Relaxed structures: ScPdAs

In ScPdAs, every As atom was replaced by P or Bi. Each began in the structure of ScPdAs, and the atoms and the lattice relaxed within its symmetry.

ScPdAs (F-43m), relaxed in PBEsol (our DFT code):
{"group": "F-43m", "cell": {"a": 6.052}, "sites": [["As", "4b", 0, 0, 0.5], ["Pd", "4c", 0.25, 0.25, 0.25], ["Sc", "4a", 0, 0, 0]]}

ScPdAs (F-43m), relaxed in LDA (GPAW):
{"group": "F-43m", "cell": {"a": 5.999}, "sites": [["As", "4b", 0, 0, 0.5], ["Pd", "4c", 0.25, 0.25, 0.25], ["Sc", "4a", 0, 0, 0]]}

ScPdAs (F-43m), relaxed in MS2 (VASP):
{"group": "F-43m", "cell": {"a": 6.085}, "sites": [["As", "4b", 0, 0, 0.5], ["Pd", "4c", 0.25, 0.25, 0.25], ["Sc", "4a", 0, 0, 0]]}

ScPdP (F-43m), relaxed in PBEsol (our DFT code):
{"group": "F-43m", "cell": {"a": 5.923}, "sites": [["P", "4b", 0, 0, 0.5], ["Pd", "4c", 0.25, 0.25, 0.25], ["Sc", "4a", 0, 0, 0]]}

ScPdP (F-43m), relaxed in LDA (GPAW):
{"group": "F-43m", "cell": {"a": 5.876}, "sites": [["P", "4b", 0, 0, 0.5], ["Pd", "4c", 0.25, 0.25, 0.25], ["Sc", "4a", 0, 0, 0]]}

ScPdP (F-43m), relaxed in MS2 (VASP):
{"group": "F-43m", "cell": {"a": 5.977}, "sites": [["P", "4b", 0, 0, 0.5], ["Pd", "4c", 0.25, 0.25, 0.25], ["Sc", "4a", 0, 0, 0]]}

ScPdBi (F-43m), relaxed in r2SCAN (our DFT code):
{"group": "F-43m", "cell": {"a": 6.469}, "sites": [["Bi", "4b", 0, 0, 0.5], ["Pd", "4c", 0.25, 0.25, 0.25], ["Sc", "4a", 0, 0, 0]]}

ScPdBi (F-43m), relaxed in PBEsol (our DFT code):
{"group": "F-43m", "cell": {"a": 6.421}, "sites": [["Bi", "4b", 0, 0, 0.5], ["Pd", "4c", 0.25, 0.25, 0.25], ["Sc", "4a", 0, 0, 0]]}

ScPdBi (F-43m), relaxed in LDA (GPAW):
{"group": "F-43m", "cell": {"a": 6.353}, "sites": [["Bi", "4b", 0, 0, 0.5], ["Pd", "4c", 0.25, 0.25, 0.25], ["Sc", "4a", 0, 0, 0]]}

ScPdBi (F-43m), relaxed in MS2 (VASP):
{"group": "F-43m", "cell": {"a": 6.447}, "sites": [["Bi", "4b", 0, 0, 0.5], ["Pd", "4c", 0.25, 0.25, 0.25], ["Sc", "4a", 0, 0, 0]]}

ScPdP (F-43m), held on the lattice of ScPdAs, relaxed in r2SCAN (our DFT code):
{"group": "F-43m", "cell": {"a": 6.096}, "sites": [["P", "4b", 0, 0, 0.5], ["Pd", "4c", 0.25, 0.25, 0.25], ["Sc", "4a", 0, 0, 0]]}

ScPdP (F-43m), held on the lattice of ScPdAs, relaxed in PBEsol (our DFT code):
{"group": "F-43m", "cell": {"a": 6.052}, "sites": [["P", "4b", 0, 0, 0.5], ["Pd", "4c", 0.25, 0.25, 0.25], ["Sc", "4a", 0, 0, 0]]}

ScPdP (F-43m), held on the lattice of ScPdAs, relaxed in LDA (GPAW):
{"group": "F-43m", "cell": {"a": 5.998}, "sites": [["P", "4b", 0, 0, 0.5], ["Pd", "4c", 0.25, 0.25, 0.25], ["Sc", "4a", 0, 0, 0]]}

ScPdP (F-43m), held on the lattice of ScPdAs, relaxed in MS2 (VASP):
{"group": "F-43m", "cell": {"a": 6.085}, "sites": [["P", "4b", 0, 0, 0.5], ["Pd", "4c", 0.25, 0.25, 0.25], ["Sc", "4a", 0, 0, 0]]}
